Computed properties of Zr4C2NO (Imma)

This crystal was built from Zr4C3O (Cmmm) by replacing 33.3% of the C by N in an ordered pattern, then rearranging the N and C atoms into a pattern of space group Imma.

How was it computed?
Structure relaxed by r2SCAN in our DFT code. Relaxed separately: PBEsol (our DFT code) and the machine-learned potential SevenNet-l3i5.

Computing times, on virtual CPUs of a shared AMD EPYC server
Method | k-points | One run
r2SCAN (our DFT code) | 6×6×6 | 2.2 min on 1 CPU
r2SCAN (VASP) | 6×6×6 | not given
PBEsol (our DFT code) | 6×6×6 | 74 s on 1 CPU
r2SCAN (our DFT code, second run) | 6×6×6 | 75 s on 1 CPU
HSE06 (our DFT code) | 6×6×6 | 92 s on 8 CPUs
SevenNet-l3i5 | n/a | under 1 s on 1 CPU
One run is the wall time to compute the 16-atom cell from scratch, at fixed geometry with those k-points, plus any analysis of its bands, orbitals and charges, which differs between methods.

The formation energy's elemental references include diamond-cubic C. The density of states is a broadened average over interpolated bands, and can be 20% or more from the value at the Fermi level itself. The k-mesh alone can make changes of about 3% in the density of states, so its trend here is hardly resolved.

Where are the atoms?
The crystal is orthorhombic, Imma (No. 74), with a = 6.558 Å, b = 9.313 Å, c = 6.598 Å. Its sites are C 4c (1/4, 1/4, 1/4), 4a (0, 0, 0); N 4b (0, 0, 1/2); O 4d (1/4, 1/4, 3/4); Zr 4e (0, 1/4, 0.485), 4e (0, 1/4, 0.009), 8g (1/4, 0.006, 1/4).

What does the calculation predict?
Formation energy (eV/atom): r2SCAN gives −1.787, PBEsol gives −1.697, SevenNet-l3i5 gives −1.544
Volume per atom (Å³): r2SCAN gives 12.59, PBEsol gives 12.29, SevenNet-l3i5 gives 12.78
Bulk modulus (GPa): SevenNet-l3i5 gives 224
Density of states within 0.4 eV of E_F (states/eV per atom): r2SCAN gives 0.26, PBEsol gives 0.27

It has no band gap in r2SCAN, and the states at the Fermi level are mainly Zr d. It has none in HSE06 either.

What is known of its stability?
At 0 K, SevenNet-l3i5 finds no imaginary vibration at the zone centre.